Computed properties of HfTa3V2C6 (C2/m)

This crystal was derived from ZrTa3V2C6 (C2/m; itself made from TaC by substitution) by replacing Zr by Hf.

We optimised the atoms and lattice with plane-wave PBE in Quantum ESPRESSO, keeping the symmetry. For comparison we relaxed it with the machine-learned potential PET-MAD-S 1.6.

Computing times, on virtual CPUs of a shared server
Method | k-points | One run
PBE (Quantum ESPRESSO) | 7×7×6 | 2.9 min on 16 CPUs
SCAN (VASP) | 7×7×6 | not given
PET-MAD-S 1.6 | n/a | under 1 s on 1 CPU
One run is the wall time to compute the 12-atom cell from scratch, at fixed geometry with those k-points, plus any analysis of its bands, orbitals and charges, which differs between methods.

The density of states is a broadened average over interpolated bands, and can be 20% or more from the value at the Fermi level itself. The formation energy's elemental references include diamond-cubic C. The k-mesh alone can make changes of about 3% in the density of states, so its trend here is hardly resolved.

Monoclinic, C2/m (No. 12), with a = 5.416 Å, b = 9.379 Å, c = 5.396 Å, β = 109.6°
C 8j (0.253, 0.171, 0.249), 4i (0.739, 0, 0.244)
V 4g (0, 0.333, 0)
Hf 2a (0, 0, 0)
Ta 4h (0, 0.167, 1/2), 2d (0, 1/2, 1/2)

Method | Formation energy (eV/atom) | Volume per atom (Å³) | Bulk modulus (GPa) | Density of states within 0.4 eV of E_F (states/eV per atom)
PBE | −0.620 | 10.76 | n/a | 0.43
PET-MAD-S 1.6 | −0.729 | 10.61 | 243 | n/a

It has no band gap in PBE.

At 0 K, PET-MAD-S 1.6 finds no imaginary vibration at the zone centre.